Crystal record: CsGdCdSe3 (Cmcm)

The starting structure is Crystallography Open Database 4313792.

Method
VASP relaxed the atoms and the lattice in PBE+U, with PBE PAW potentials (Se, Cd, Cs_sv, Gd), a 520 eV cutoff, Gaussian smearing of 0.05 eV, U = 6 eV on Gd f and 3×3×2 k-points along the computed cell's own vectors. The spins are collinear and spin–orbit coupling is left out, so no moment has an orbital part. An atom's moment is the part within a sphere round it, so the atoms' moments needn't add up to the cell's. In a test, a search of spin orders like the one below ended with antiparallel spins for three in four known antiferromagnets, and with parallel ones for seven in eight ferromagnets.

Computing times, on virtual CPUs of a shared server
Method | k-points | Work | Runs | Total CPU time
PBE+U (VASP) | 3×3×2 | 1 cell of 24 atoms, relaxed | 7 | 15 h
A total includes any relaxation, mostly from another method's geometry, and further runs for band edges, spin states, other properties or references, whose cells and meshes can differ.

The PBE+U formation energy is against the pure elements, each relaxed by the same method. It includes the fitted corrections of Wang et al. (2021) that the Materials Project uses: −0.472 eV for each Se. In a test on known compounds, such values lay typically 0.05 eV per atom from measured enthalpies, and over 0.18 in one case of ten. It doesn't show whether the crystal is stable against other compounds.

Structure
The crystal is orthorhombic (Cmcm). Its 24-atom cell in JSON:
{"lattice_angstrom": [[2.1729, -8.1823, 0.0], [8.6915, 0.0, 0.0], [0.0, 0.0, 11.3074]], "species": ["Se", "Se", "Se", "Se", "Se", "Se", "Se", "Se", "Se", "Se", "Se", "Se", "Cd", "Cd", "Cd", "Cd", "Cs", "Cs", "Cs", "Cs", "Gd", "Gd", "Gd", "Gd"], "fractional": [[0.2351, 0.1912, 0.5479], [0.7649, 0.3088, 0.0479], [0.7649, 0.3088, 0.4521], [0.2351, 0.1912, 0.9521], [0.8782, 0.0305, 0.75], [0.1218, 0.4695, 0.25], [0.2351, 0.6912, 0.5479], [0.7649, 0.8088, 0.0479], [0.7649, 0.8088, 0.4521], [0.2351, 0.6912, 0.9521], [0.8782, 0.5305, 0.75], [0.1218, 0.9695, 0.25], [0.0769, 0.2308, 0.75], [0.9231, 0.2692, 0.25], [0.0769, 0.7308, 0.75], [0.9231, 0.7692, 0.25], [0.5109, 0.3723, 0.75], [0.4891, 0.1277, 0.25], [0.5109, 0.8723, 0.75], [0.4891, 0.6277, 0.25], [0.0, 0.0, 0.5], [0.0, 0.0, 0.0], [0.0, 0.5, 0.5], [0.0, 0.5, 0.0]]}

Spin moments in μB, in the same order of atoms:
PBE+U: 0.00 0.00 0.00 0.00 0.00 0.00 0.00 0.00 0.00 0.00 0.00 0.00 0.00 0.00 0.00 0.00 0.00 0.00 0.00 0.00 6.87 −6.87 −6.87 6.87

Results
Net spin moment of the 24-atom cell: PBE+U gives 0.00 μB
Formation energy: PBE+U gives −1.599 eV/atom
Volume: PBE+U gives 33.51 Å³ per atom

In PBE+U the state given has antiparallel spins that cancel, and a gap at the computed k-points. Its spins started with sizes of 7 μB on Gd. The cell was doubled to hold this order. The crystal was first relaxed from a start with parallel spins, and two other patterns of signs were then tried at that geometry. The lower lay 1 meV per atom of Gd below the first state, so it was relaxed in its turn and is the one given. The first had parallel spins, with a net moment of 28.00 μB for this cell. So small a difference leaves the true order open. The relaxation kept the symmetry of the atoms and their starting spins. Any distortions of under 0.02 Å were then averaged out.

Experiment
The measured lattice constant a is 4.2784 Å at 153 K (Mitchell et al., 2003), while PBE+U gives 4.346 Å. The measured lattice constant b is 15.8322 Å at 153 K (Mitchell et al., 2003), while PBE+U gives 16.365 Å. The measured lattice constant c is 11.1548 Å at 153 K (Mitchell et al., 2003), while PBE+U gives 11.307 Å.